Crystal record: CsNiVF6 (Imma)

The starting structure is Materials Project mp-1228899.

VASP relaxed the atoms and the lattice in PBE+U, with PBE PAW potentials (F, V_pv, Ni_pv, Cs_sv), a 520 eV cutoff, Gaussian smearing of 0.05 eV, U = 3.25 eV on V d, U = 6.2 eV on Ni d and 4×4×4 k-points along the computed cell's own vectors. r2SCAN was run once at that geometry, with no U, from the same starting spins. The spins are collinear and spin–orbit coupling is left out, so no moment has an orbital part. An atom's moment is the part within a sphere round it, so the atoms' moments needn't add up to the cell's. In a test, such moments on V to Ni lay typically 0.2 to 0.4 μB from measured ordered moments. In a test, a search of spin orders like the one below ended with antiparallel spins for three in four known antiferromagnets, and with parallel ones for seven in eight ferromagnets.

Computing times, on virtual CPUs of a shared Intel Xeon server
Method | k-points | Work | Runs | Total CPU time
PBE+U (VASP) | 4×4×4 | 1 cell of 18 atoms, relaxed | 6 | 8.1 h
r2SCAN (VASP) | 4×4×4 | 1 cell of 18 atoms, fixed geometry | 1 | 2.2 h
A total includes any relaxation, mostly from another method's geometry, and further runs for band edges, spin states, other properties or references, whose cells and meshes can differ.

The PBE+U formation energy is against the pure elements, each relaxed by the same method but with no U on V or Ni. It includes the fitted corrections of Wang et al. (2021) that the Materials Project uses: −0.462 eV for each F, −1.700 eV for each V and −2.541 eV for each Ni. In a test on known compounds, such values lay typically 0.05 eV per atom from measured enthalpies, and over 0.18 in one case of ten. It doesn't show whether the crystal is stable against other compounds.

The crystal is orthorhombic (Imma). Its 18-atom cell in POSCAR format:
CsNiVF6
1.0
-3.6889 3.7801 5.2533
3.6889 -3.7801 5.2533
3.6889 3.7801 -5.2533
F V Ni Cs
12 2 2 2
Direct
0.317 0.567 0.75
0.9279 0.1779 0.75
0.324 0.1863 0.7577
0.9286 0.5663 0.7423
0.324 0.5663 0.1376
0.9286 0.1863 0.3624
0.683 0.433 0.25
0.0721 0.8221 0.25
0.676 0.8137 0.2423
0.0714 0.4337 0.2577
0.676 0.4337 0.8624
0.0714 0.8137 0.6376
0 0.5 0.5
0.5 0.5 0
0 0.5 0
0 0 0.5
0.3665 0.1165 0.25
0.6335 0.8835 0.75

Spin moments in μB, in the same order of atoms:
PBE+U: 0.01 −0.04 −0.02 −0.02 −0.02 −0.02 0.01 −0.04 −0.02 −0.02 −0.02 −0.02 1.89 1.89 −1.84 −1.84 0.00 0.00
r2SCAN: 0.02 −0.07 −0.03 −0.03 −0.03 −0.03 0.02 −0.07 −0.03 −0.03 −0.03 −0.03 1.84 1.84 −1.77 −1.77 0.00 0.00

Net spin moment of the 18-atom cell: PBE+U gives 0.00 μB, r2SCAN gives 0.00 μB
Formation energy: PBE+U gives −2.964 eV/atom
Volume: PBE+U gives 16.28 Å³ per atom

In PBE+U the state given has antiparallel spins that cancel, and a gap at the computed k-points. Its spins started with sizes of 3 μB on V and 3 μB on Ni. The crystal was first relaxed from a start with parallel spins, and two other patterns of signs were then tried at that geometry. The lower lay 7 meV per atom of Ni or V below the first state, so it was relaxed in its turn and is the one given. The first had parallel spins, with a net moment of 8.00 μB for this cell. So small a difference leaves the true order open. The relaxation kept the symmetry of the atoms and their starting spins. Any distortions of under 0.02 Å were then averaged out.